Relaxed structures: WO2

Films of WO2 with (101) faces were cut to different thicknesses. Each has the bulk's composition, and bare surfaces. The in-plane lattice was held at the bulk's, and all atoms relaxed.

The (101) surface of WO2 (P42/mnm), 4.7 Å film, relaxed in r2SCAN:
12
Lattice="4.9664 0 0 0 5.6398 0 0 0 16.6728" pbc="T T F"
O 1.198 0.174 6.513
O 1.285 2.994 6.513
W 2.294 1.467 7.287
W 0.19 4.286 7.287
O 3.816 2.783 7.724
O 3.633 5.603 7.724
O 1.333 1.856 8.949
O 1.15 4.676 8.949
W 2.673 0.353 9.386
W 4.777 3.173 9.386
O 3.768 1.645 10.16
O 3.681 4.465 10.16

The (101) surface of WO2 (P42/mnm), 4.7 Å film, relaxed in PBEsol:
12
Lattice="4.9552 0 0 0 5.6287 0 0 0 16.6728" pbc="T T F"
O 1.171 0.196 6.52
O 1.307 3.011 6.52
W 2.295 1.48 7.277
W 0.183 4.295 7.277
O 3.82 2.775 7.734
O 3.613 5.589 7.734
O 1.343 1.856 8.939
O 1.135 4.67 8.939
W 2.661 0.336 9.395
W 4.772 3.15 9.395
O 3.784 1.62 10.152
O 3.648 4.434 10.152

The (101) surface of WO2 (P42/mnm), 4.7 Å film, relaxed in r2SCAN+SOC:
12
Lattice="4.9637 0 0 0 5.64 0 0 0 16.6728" pbc="T T F"
O 1.193 0.179 6.514
O 1.289 2.999 6.514
W 2.293 1.47 7.285
W 0.189 4.29 7.285
O 3.816 2.782 7.722
O 3.629 5.602 7.722
O 1.335 1.858 8.951
O 1.147 4.678 8.951
W 2.671 0.349 9.388
W 4.775 3.169 9.388
O 3.77 1.641 10.159
O 3.675 4.461 10.159

The (101) surface of WO2 (P42/mnm), 7.1 Å film, relaxed in r2SCAN:
18
Lattice="4.9664 0 0 0 5.6398 0 0 0 19.0263" pbc="T T F"
O 1.184 0.215 6.605
O 1.3 3.035 6.605
W 2.373 1.481 7.243
W 0.11 4.301 7.243
O 3.853 2.733 7.728
O 3.597 5.552 7.728
O 1.403 1.88 8.885
O 1.081 4.7 8.885
W 2.483 0.273 9.513
W 0 3.093 9.513
O 3.886 1.486 10.141
O 3.564 4.306 10.141
O 1.37 0.634 11.299
O 1.114 3.454 11.299
W 4.856 1.885 11.783
W 2.594 4.705 11.783
O 3.783 0.332 12.421
O 3.667 3.151 12.421

The (101) surface of WO2 (P42/mnm), 7.1 Å film, relaxed in PBEsol:
18
Lattice="4.9552 0 0 0 5.6287 0 0 0 19.0263" pbc="T T F"
O 1.162 0.212 6.619
O 1.315 3.027 6.619
W 2.367 1.501 7.245
W 0.111 4.315 7.245
O 3.847 2.747 7.747
O 3.586 5.561 7.747
O 1.397 1.876 8.881
O 1.081 4.69 8.881
W 2.478 0.273 9.513
W 0 3.087 9.513
O 3.874 1.484 10.146
O 3.559 4.298 10.146
O 1.369 0.613 11.28
O 1.109 3.427 11.28
W 4.844 1.859 11.781
W 2.589 4.673 11.781
O 3.793 0.333 12.407
O 3.64 3.148 12.407

The (101) surface of WO2 (P42/mnm), 7.1 Å film, relaxed in r2SCAN+SOC:
18
Lattice="4.9637 0 0 0 5.64 0 0 0 19.0263" pbc="T T F"
O 1.179 0.221 6.599
O 1.303 3.041 6.599
W 2.37 1.487 7.241
W 0.112 4.307 7.241
O 3.852 2.736 7.727
O 3.593 5.556 7.727
O 1.402 1.882 8.886
O 1.079 4.702 8.886
W 2.482 0.273 9.513
W 0 3.093 9.513
O 3.884 1.484 10.14
O 3.561 4.304 10.14
O 1.37 0.63 11.299
O 1.111 3.45 11.299
W 4.852 1.88 11.785
W 2.594 4.699 11.785
O 3.785 0.325 12.427
O 3.66 3.145 12.427

The (101) surface of WO2 (P42/mnm), 9.4 Å film, relaxed in r2SCAN:
24
Lattice="4.9664 0 0 0 5.6398 0 0 0 21.3798" pbc="T T F"
O 1.128 0.398 6.527
O 1.356 3.218 6.527
W 2.336 1.611 7.269
W 0.148 4.431 7.269
O 3.582 0.067 7.676
O 3.867 2.887 7.676
O 1.403 2.075 8.885
O 1.08 4.895 8.885
W 2.551 0.476 9.408
W 4.899 3.296 9.408
O 4.009 1.609 10.152
O 3.441 4.429 10.152
O 1.526 0.484 11.228
O 0.957 3.304 11.228
W 0.068 1.617 11.972
W 2.416 4.437 11.972
O 3.886 0.018 12.495
O 3.563 2.837 12.495
O 1.099 2.026 13.703
O 1.384 4.846 13.703
W 4.819 0.482 14.111
W 2.631 3.302 14.111
O 3.611 1.695 14.853
O 3.839 4.515 14.853

The (101) surface of WO2 (P42/mnm), 9.4 Å film, relaxed in PBEsol:
24
Lattice="4.9552 0 0 0 5.6287 0 0 0 21.3798" pbc="T T F"
O 1.13 0.383 6.531
O 1.348 3.197 6.531
W 2.335 1.609 7.265
W 0.143 4.423 7.265
O 3.585 0.074 7.691
O 3.847 2.888 7.691
O 1.396 2.052 8.879
O 1.082 4.867 8.879
W 2.541 0.457 9.42
W 4.891 3.271 9.42
O 3.99 1.6 10.158
O 3.443 4.414 10.158
O 1.513 0.489 11.222
O 0.965 3.303 11.222
W 0.064 1.632 11.96
W 2.414 4.447 11.96
O 3.873 0.037 12.501
O 3.559 2.851 12.501
O 1.108 2.015 13.688
O 1.37 4.829 13.688
W 4.812 0.48 14.114
W 2.62 3.294 14.114
O 3.607 1.706 14.849
O 3.825 4.52 14.849

The (101) surface of WO2 (P42/mnm), 9.4 Å film, relaxed in r2SCAN+SOC:
24
Lattice="4.9637 0 0 0 5.64 0 0 0 21.3798" pbc="T T F"
O 1.127 0.398 6.524
O 1.354 3.218 6.524
W 2.335 1.614 7.265
W 0.147 4.434 7.265
O 3.581 0.069 7.674
O 3.864 2.889 7.674
O 1.402 2.075 8.883
O 1.08 4.895 8.883
W 2.549 0.475 9.408
W 4.896 3.295 9.408
O 4.008 1.608 10.153
O 3.438 4.428 10.153
O 1.526 0.485 11.227
O 0.956 3.305 11.227
W 0.067 1.618 11.972
W 2.415 4.438 11.972
O 3.884 0.018 12.497
O 3.562 2.838 12.497
O 1.1 2.024 13.705
O 1.382 4.844 13.705
W 4.817 0.479 14.115
W 2.629 3.299 14.115
O 3.609 1.695 14.855
O 3.836 4.515 14.855
